Monoclinic Ca2MoO5 from first principles

The starting structure is a calculated one from the Alexandria database (agm006007672).

Structure relaxed by HSE06 in our DFT code. Also run on that structure: LDA+U (VASP; U = 3.5 eV on Mo d). Relaxed separately: r2SCAN (our DFT code) and the machine-learned potential PET-OMAD-S.

Computing times, on virtual CPUs of a shared AMD EPYC server
Method | k-points | One run
HSE06 (our DFT code) | 7×7×5 | 64 s on 4 CPUs
r2SCAN (our DFT code) | 7×7×5 | 72 s on 1 CPU
LDA+U (VASP) | 7×7×5 | not given
SCAN (VASP) | 7×7×5 | not given
HSEsol (our DFT code) | 4×4×3 | 55 s on 1 CPU
HSE06+BSE (VASP) | 7×7×5 | not given
PET-OMAD-S | n/a | under 1 s on 1 CPU
One run is the wall time to compute the 8-atom cell from scratch, at fixed geometry with those k-points, plus any analysis of its bands, orbitals and charges, which differs between methods. Semilocal runs correct the energies, forces and stresses of HSEsol (our DFT code) for a coarse k-mesh, and a single run's time leaves them out. The time of a method with +BSE in its name includes its semilocal bands and screening, but not the run whose gap it borrows.

Property | Method and value
Band gap (eV) | HSE06 gives 4.55, r2SCAN gives 3.32, LDA+U gives 3.24
Formation energy (eV/atom) | HSE06 gives −2.609, r2SCAN gives −2.801
Volume per atom (Å³) | HSE06 gives 15.11, r2SCAN gives 15.03, PET-OMAD-S gives 14.79
Bulk modulus (GPa) | PET-OMAD-S gives 79
Shear modulus (GPa) | PET-OMAD-S gives 30
Debye temperature from elasticity (K) | PET-OMAD-S gives 391
Highest TO phonon at Γ (cm⁻¹) | HSE06 gives 855, r2SCAN gives 818, PET-OMAD-S gives 789

Excitons were added by the Bethe-Salpeter equation (HSE06+BSE, in VASP), on PBEsol bands moved rigidly to the gap of HSE06. In tests, such excitons' binding energies lay up to 35% above those of published calculations. The ions are held still. In a polar crystal their screening weakens the real binding, at times severalfold if it is well under 1 eV. The equation's k-mesh and limited bands can put its refractive index 5% off, or 10% near the absorption edge. HSE06's gap is often 1 to 3 eV too narrow in a wide-gap crystal, and about 1 eV in a thin film, which puts the excitons too low by as much, and an index up to 15% too high. In HSE06+BSE, the lowest direct exciton's binding energy is 1.69 eV, the lowest bright exciton's energy is 3.31 eV and the mean refractive index at 589 nm is 2.03. The binding energy counts from the smallest direct gap, and that exciton is dark or weak.

At 0 K, HSE06 finds no imaginary vibration at the zone centre.

data_Ca2MoO5
_symmetry_space_group_name_H-M 'C2'
_symmetry_Int_Tables_number 5
_cell_length_a 10.461
_cell_length_b 4.361
_cell_length_c 6.427
_cell_angle_alpha 90
_cell_angle_beta 124.47
_cell_angle_gamma 90
loop_
_atom_site_label
_atom_site_fract_x
_atom_site_fract_y
_atom_site_fract_z
O1 0 0.4697 0
O2 0.0444 0.9797 0.3163
O3 0.2113 0 0.1283
Ca1 0.1958 0.0014 0.7436
Mo1 0 0.0686 0

Ca has 6 O at 2.27 to 2.63 Å; Mo has 5 O at 1.75 to 1.90 Å.